Relaxed structures: YTaS4

Superlattices of YTaS4 and LuTaS4 were built with (100) interfaces. Each has n planes of Y and then n of Lu, and n was varied. Indices refer to the conventional cell of the ordered crystal (P2/m). On the hexagonal axes of the simpler crystal in which Y and Ta aren't told apart, (100) is of the type {0001}. Each stands free: its atoms and lattice relaxed, so the two kinds of layer share one in-plane lattice. The two pure crystals are given unstrained, in the same structure.

YTaS4 (P2/m), relaxed in HSE06+D3 (VASP):
{"group": "P2/m", "cell": {"a": 5.921, "b": 3.639, "c": 6.524, "beta": 91.07}, "sites": [["S", "2m", 0.238, 0, 0.3606], ["S", "2n", 0.2424, 0.5, 0.8012], ["Ta", "1f", 0, 0.5, 0.5], ["Y", "1a", 0, 0, 0]]}

YLuTa2S8 (P2/m), 1 + 1 superlattice, relaxed in rVV10 (our DFT code):
{"group": "P2/m", "cell": {"a": 6.528, "b": 3.669, "c": 11.506, "beta": 90.67}, "sites": [["Lu", "1a", 0, 0, 0], ["S", "2m", 0.3543, 0, 0.1241], ["S", "2m", 0.3578, 0, 0.6252], ["S", "2n", 0.1921, 0.5, 0.8748], ["S", "2n", 0.1977, 0.5, 0.372], ["Ta", "1e", 0.5, 0.5, 0], ["Ta", "1h", 0.5, 0.5, 0.5], ["Y", "1c", 0, 0, 0.5]]}

YLuTa2S8 (P2/m), 1 + 1 superlattice, relaxed in r2SCAN+D3(BJ) (our DFT code):
{"group": "P2/m", "cell": {"a": 6.462, "b": 3.628, "c": 11.546, "beta": 90.72}, "sites": [["Lu", "1a", 0, 0, 0], ["S", "2m", 0.3548, 0, 0.1219], ["S", "2m", 0.3586, 0, 0.6231], ["S", "2n", 0.1923, 0.5, 0.877], ["S", "2n", 0.1986, 0.5, 0.3738], ["Ta", "1e", 0.5, 0.5, 0], ["Ta", "1h", 0.5, 0.5, 0.5], ["Y", "1c", 0, 0, 0.5]]}

YLuTa2S8 (P2/m), 1 + 1 superlattice, relaxed in BEEF-vdW (VASP):
{"group": "P2/m", "cell": {"a": 6.524, "b": 3.666, "c": 12.405, "beta": 90.94}, "sites": [["Lu", "1a", 0, 0, 0], ["S", "2m", 0.3567, 0, 0.1144], ["S", "2m", 0.3597, 0, 0.6152], ["S", "2n", 0.1924, 0.5, 0.8848], ["S", "2n", 0.1975, 0.5, 0.3824], ["Ta", "1e", 0.5, 0.5, 0], ["Ta", "1h", 0.5, 0.5, 0.5], ["Y", "1c", 0, 0, 0.5]]}

YLuTa2S8 (P2/m), 2 + 2 superlattice, relaxed in HSE06+D3 (VASP):
{"group": "P2/m", "cell": {"a": 6.47, "b": 3.623, "c": 23.718, "beta": 90.81}, "sites": [["Lu", "2m", 0.0011, 0, 0.1246], ["S", "2m", 0.3558, 0, 0.9348], ["S", "2m", 0.3579, 0, 0.1841], ["S", "2m", 0.3585, 0, 0.6851], ["S", "2m", 0.3602, 0, 0.4345], ["S", "2n", 0.1938, 0.5, 0.8154], ["S", "2n", 0.1959, 0.5, 0.0647], ["S", "2n", 0.1984, 0.5, 0.5643], ["S", "2n", 0.2001, 0.5, 0.3137], ["Ta", "2n", 0.4989, 0.5, 0.8753], ["Ta", "2n", 0.4991, 0.5, 0.6253], ["Y", "2m", 0.0008, 0, 0.3747]]}

YLuTa2S8 (P2/m), 2 + 2 superlattice, relaxed in rVV10 (our DFT code):
{"group": "P2/m", "cell": {"a": 6.526, "b": 3.672, "c": 22.998, "beta": 90.65}, "sites": [["Lu", "2m", 0.001, 0, 0.1246], ["S", "2m", 0.3532, 0, 0.9375], ["S", "2m", 0.3555, 0, 0.1866], ["S", "2m", 0.3567, 0, 0.688], ["S", "2m", 0.359, 0, 0.4372], ["S", "2n", 0.191, 0.5, 0.8128], ["S", "2n", 0.193, 0.5, 0.062], ["S", "2n", 0.1967, 0.5, 0.5613], ["S", "2n", 0.1986, 0.5, 0.3106], ["Ta", "2n", 0.4989, 0.5, 0.8754], ["Ta", "2n", 0.499, 0.5, 0.6254], ["Y", "2m", 0.001, 0, 0.3747]]}

YLuTa2S8 (P2/m), 2 + 2 superlattice, relaxed in r2SCAN+D3(BJ) (our DFT code):
{"group": "P2/m", "cell": {"a": 6.46, "b": 3.631, "c": 23.082, "beta": 90.71}, "sites": [["Lu", "2m", 0.001, 0, 0.1246], ["S", "2m", 0.3538, 0, 0.9364], ["S", "2m", 0.356, 0, 0.1855], ["S", "2m", 0.3576, 0, 0.687], ["S", "2m", 0.3599, 0, 0.4361], ["S", "2n", 0.1912, 0.5, 0.8139], ["S", "2n", 0.1931, 0.5, 0.0631], ["S", "2n", 0.1975, 0.5, 0.5623], ["S", "2n", 0.1995, 0.5, 0.3115], ["Ta", "2n", 0.4989, 0.5, 0.8754], ["Ta", "2n", 0.499, 0.5, 0.6254], ["Y", "2m", 0.001, 0, 0.3746]]}

YLuTa2S8 (P2/m), 2 + 2 superlattice, relaxed in BEEF-vdW (VASP):
{"group": "P2/m", "cell": {"a": 6.522, "b": 3.669, "c": 24.811, "beta": 90.93}, "sites": [["Lu", "2m", 0.007, 0, 0.1242], ["S", "2m", 0.3508, 0, 0.9327], ["S", "2m", 0.3584, 0, 0.683], ["S", "2m", 0.3609, 0, 0.4322], ["S", "2m", 0.3626, 0, 0.1816], ["S", "2n", 0.1857, 0.5, 0.8181], ["S", "2n", 0.1962, 0.5, 0.5666], ["S", "2n", 0.1985, 0.5, 0.3158], ["S", "2n", 0.1987, 0.5, 0.0669], ["Ta", "2n", 0.4932, 0.5, 0.8754], ["Ta", "2n", 0.4989, 0.5, 0.6254], ["Y", "2m", 0.0011, 0, 0.3747]]}

LuTaS4 (P2/m), relaxed in HSE06+D3 (VASP):
{"group": "P2/m", "cell": {"a": 5.944, "b": 3.608, "c": 6.414, "beta": 90.58}, "sites": [["Lu", "1a", 0, 0, 0], ["S", "2m", 0.2387, 0, 0.3557], ["S", "2n", 0.2414, 0.5, 0.805], ["Ta", "1f", 0, 0.5, 0.5]]}
